Relaxed structures: InAlSb2

Hydrostatic pressure was applied to InAlSb2. The atoms and the lattice relaxed at each pressure.

InAlSb2 (P-4m2), relaxed in LDA (GPAW):
{"group": "P-4m2", "cell": {"a": 4.427, "c": 6.245}, "sites": [["Al", "1a", 0, 0, 0], ["In", "1c", 0.5, 0.5, 0.5], ["Sb", "2g", 0, 0.5, 0.2344]]}

InAlSb2 (P-4m2), at 2 GPa, relaxed in LDA (GPAW):
{"group": "P-4m2", "cell": {"a": 4.377, "c": 6.168}, "sites": [["Al", "1a", 0, 0, 0], ["In", "1c", 0.5, 0.5, 0.5], ["Sb", "2g", 0, 0.5, 0.234]]}

InAlSb2 (P-4m2), at 4 GPa, relaxed in LDA (GPAW):
{"group": "P-4m2", "cell": {"a": 4.334, "c": 6.102}, "sites": [["Al", "1a", 0, 0, 0], ["In", "1c", 0.5, 0.5, 0.5], ["Sb", "2g", 0, 0.5, 0.2336]]}

InAlSb2 (P-4m2), at 8 GPa, relaxed in LDA (GPAW):
{"group": "P-4m2", "cell": {"a": 4.266, "c": 5.984}, "sites": [["Al", "1a", 0, 0, 0], ["In", "1c", 0.5, 0.5, 0.5], ["Sb", "2g", 0, 0.5, 0.2329]]}
